Relaxed structures: CaMgAuAl

In CaMgAuAl, every Mg atom was replaced by Li, Zn or In. Each began in the structure of CaMgAuAl, and the atoms and the lattice relaxed within its symmetry.

CaMgAuAl (Cmc21), relaxed in PBEsol:
{"group": "Cmc2_1", "cell": {"a": 4.389, "b": 10.352, "c": 7.528}, "sites": [["Al", "4a", 0, 0.3435, 0.2063], ["Au", "4a", 0, 0.2192, 0.5141], ["Ca", "4a", 0, 0.0659, 0], ["Mg", "4a", 0, 0.3589, 0.8166]]}

CaMgAuAl (Cmc21), relaxed in r2SCAN+SOC:
{"group": "Cmc2_1", "cell": {"a": 4.392, "b": 10.453, "c": 7.562}, "sites": [["Al", "4a", 0, 0.3415, 0.2056], ["Au", "4a", 0, 0.22, 0.513], ["Ca", "4a", 0, 0.0636, 0.0012], ["Mg", "4a", 0, 0.3538, 0.8172]]}

CaLiAuAl (Cmc21), relaxed in PBEsol (doubtful: two programs disagree under PBEsol):
{"group": "Cmc2_1", "cell": {"a": 4.256, "b": 10.295, "c": 7.559}, "sites": [["Al", "4a", 0, 0.3318, 0.2034], ["Au", "4a", 0, 0.2255, 0.5163], ["Ca", "4a", 0, 0.0582, 0.9978], ["Li", "4a", 0, 0.3494, 0.8195]]}

CaLiAuAl (Cmc21), relaxed in r2SCAN+SOC:
{"group": "Cmc2_1", "cell": {"a": 4.288, "b": 10.407, "c": 7.572}, "sites": [["Al", "4a", 0, 0.3252, 0.2031], ["Au", "4a", 0, 0.2254, 0.5178], ["Ca", "4a", 0, 0.057, 0.9942], ["Li", "4a", 0, 0.3445, 0.8218]]}

CaZnAuAl (Cmc21), relaxed in PBEsol:
{"group": "Cmc2_1", "cell": {"a": 4.396, "b": 10.038, "c": 6.995}, "sites": [["Al", "4a", 0, 0.3599, 0.2002], ["Au", "4a", 0, 0.2129, 0.5121], ["Ca", "4a", 0, 0.0758, 0.0078], ["Zn", "4a", 0, 0.3717, 0.8169]]}

CaZnAuAl (Cmc21), relaxed in r2SCAN+SOC:
{"group": "Cmc2_1", "cell": {"a": 4.384, "b": 10.121, "c": 7.084}, "sites": [["Al", "4a", 0, 0.3555, 0.2002], ["Au", "4a", 0, 0.2142, 0.5129], ["Ca", "4a", 0, 0.0731, 0.0064], ["Zn", "4a", 0, 0.3694, 0.8175]]}

CaInAuAl (Cmc21), relaxed in PBEsol:
{"group": "Cmc2_1", "cell": {"a": 4.459, "b": 10.525, "c": 7.231}, "sites": [["Al", "4a", 0, 0.3485, 0.2073], ["Au", "4a", 0, 0.2099, 0.5188], ["Ca", "4a", 0, 0.0768, 0.9984], ["In", "4a", 0, 0.3805, 0.8125]]}

CaInAuAl (Cmc21), relaxed in r2SCAN+SOC:
{"group": "Cmc2_1", "cell": {"a": 4.466, "b": 10.604, "c": 7.283}, "sites": [["Al", "4a", 0, 0.3471, 0.2065], ["Au", "4a", 0, 0.2105, 0.5189], ["Ca", "4a", 0, 0.0755, 0.9982], ["In", "4a", 0, 0.3786, 0.8134]]}

CaLiAuAl (Cmc21), held on the lattice of CaMgAuAl, relaxed in r2SCAN:
{"group": "Cmc2_1", "cell": {"a": 4.41, "b": 10.442, "c": 7.583}, "sites": [["Al", "4a", 0, 0.3223, 0.2032], ["Au", "4a", 0, 0.2253, 0.5203], ["Ca", "4a", 0, 0.0576, 0.9892], ["Li", "4a", 0, 0.3442, 0.8244]]}

CaLiAuAl (Cmc21), held on the lattice of CaMgAuAl, relaxed in PBEsol:
{"group": "Cmc2_1", "cell": {"a": 4.389, "b": 10.352, "c": 7.528}, "sites": [["Al", "4a", 0, 0.3264, 0.2028], ["Au", "4a", 0, 0.2248, 0.5196], ["Ca", "4a", 0, 0.0592, 0.9917], ["Li", "4a", 0, 0.3487, 0.8228]]}

CaLiAuAl (Cmc21), held on the lattice of CaMgAuAl, relaxed in r2SCAN+SOC:
{"group": "Cmc2_1", "cell": {"a": 4.393, "b": 10.452, "c": 7.56}, "sites": [["Al", "4a", 0, 0.3207, 0.203], ["Au", "4a", 0, 0.2252, 0.5204], ["Ca", "4a", 0, 0.0575, 0.9888], ["Li", "4a", 0, 0.3434, 0.8248]]}
